Trigonal Pb5Zr3Hf2O15 from first principles

Pb5Zr3Hf2O15 was derived from Pb5Zr3Ti2O15 (R3m) by replacing Ti by Hf.

How was it computed?
VASP relaxed the cell in PBE, with PBE PAW potentials (O, Zr_sv, Hf_pv, Pb_d), a 520 eV cutoff, Gaussian smearing of 0.02 eV. That geometry also served for rSCAN (VASP). A copy was also relaxed with the machine-learned potential MACE-MPA-0.

Computing times, on virtual CPUs of a shared server
Method | k-points | One run
PBE (VASP) | 5×5×5 | 3.7 min on 8 CPUs
rSCAN (VASP) | 5×5×5 | 4.4 min on 16 CPUs
MACE-MPA-0 | n/a | under 1 s on 1 CPU
One run is the wall time to compute the 25-atom cell from scratch, at fixed geometry with those k-points, plus any analysis of its bands, orbitals and charges, which differs between methods.

Spin-orbit coupling is left out of the properties listed below, though the crystal holds Pb.

Where are the atoms?
data_Pb5Zr3Hf2O15
_symmetry_space_group_name_H-M 'R3m'
_symmetry_Int_Tables_number 160
_cell_length_a 5.912
_cell_length_b 5.912
_cell_length_c 36.861
_cell_angle_alpha 90
_cell_angle_beta 90
_cell_angle_gamma 120
loop_
_atom_site_label
_atom_site_fract_x
_atom_site_fract_y
_atom_site_fract_z
O1 0.1583 0.3166 0.234
O2 0.3477 0.1738 0.1679
O3 0.0126 0.5063 0.1017
O4 0.1593 0.3185 0.0347
O5 0.0154 0.5077 0.301
Hf1 0 0 0.1948
Hf2 0 0 0.7955
Zr1 0 0 0.3952
Zr2 0 0 0.9948
Zr3 0 0 0.5943
Pb1 0 0 0.2844
Pb2 0 0 0.8845
Pb3 0 0 0.4846
Pb4 0 0 0.0848
Pb5 0 0 0.6844

What is known of its stability?
At 0 K, MACE-MPA-0 finds it unstable, with imaginary vibration at the zone centre (down to 40i cm⁻¹).

What does the calculation predict?
Band gap (eV): PBE gives 3.07, rSCAN gives 3.48
Formation energy (eV/atom): PBE gives −2.539, MACE-MPA-0 gives −2.649
Volume per atom (Å³): PBE gives 14.87, MACE-MPA-0 gives 15.06
Bulk modulus (GPa): MACE-MPA-0 gives 123

In PBE the gap is direct; the valence edge is mainly O p and Pb s; the conduction edge is mainly Pb p.